Hexagonal V4SiC2P from first principles

V4SiC2P was derived from V4AlC2P (P-6m2) by replacing Al by Si.

How was it computed?
The DFT code relaxed the cell in r2SCAN, with the DFT code's soft PAW datasets, plane waves to 500 eV, Gaussian smearing of 0.1 eV. A copy was also relaxed with the hybrid HSE06 and PBEsol.

Computing times, on virtual CPUs of a shared AMD EPYC server
Method | k-points | One run
r2SCAN | 15×15×3 | 36 s on 1 CPU
PBEsol | 15×15×3 | 26 s on 1 CPU
r2SCAN+D3(BJ)-ATM | 15×15×3 | 24 s on 1 CPU
HSE06 | 12×12×3 | 44 s on 4 CPUs
PBEsol+DMFT (w2dynamics) | 20×20×4 | not given
One run is the wall time to compute the 8-atom cell from scratch, at fixed geometry with those k-points, plus any analysis of its bands, orbitals and charges, which differs between methods. DMFT's k-points and times are for primitive cells, which can have fewer atoms, and one run covers its bands and all the iterations of its loop.

The formation energy's elemental references include diamond-cubic C and orthorhombic P. The resistivity is only the part that phonons cause in a perfect, ordered crystal, by the Boltzmann equation with harmonic phonons and no thermal expansion. In tests, half of 74 compounds measured 1.1 to 2 times r2SCAN's value, or 1.2 to 2.1 times PBEsol's, in part from their defects. A quarter measured more, carbides often several times as much, and a few about a third less than was computed. The mean over directions is the inverse of the mean conductivity, and is near a polycrystal's value. HSE06 tends to make a metal's bands too wide and its moments too large, so a GGA is often nearer to measurement.

Where are the atoms?
Hexagonal, P-6m2 (No. 187), with a = 3.013 Å, c = 11.320 Å
C 2h (1/3, 2/3, 0.2562)
Si 1e (2/3, 1/3, 0)
P 1b (0, 0, 1/2)
V 2i (2/3, 1/3, 0.3544), 2g (0, 0, 0.1625)

What is known of its stability?
At 0 K, r2SCAN finds no imaginary vibration in a supercell of 400 atoms.

What does the calculation predict?
Property | r2SCAN | HSE06 | PBEsol
Formation energy (eV/atom) | −0.704 | −0.752 | −0.713
Volume per atom (Å³) | 11.13 | 10.85 | 10.92
Resistivity from phonons at 300 K (mean over directions), in μΩ cm | 31.0 | n/a | 29.2
Bulk modulus (GPa) | n/a | n/a | 228

It has no band gap in r2SCAN, and the states at the Fermi level are mainly V d. It has none in HSE06 either. Dynamical mean-field theory (PBEsol+DMFT in w2dynamics; U = 4.9 eV and J = 0.64 eV on V d; a static U of 2 eV on P p) describes the paramagnet at 600 K. Such results depend on U and J, and some true Mott insulators stay metals. The paramagnet is a Fermi liquid. It has a mass enhancement of 1.2 and no large unscreened d moment.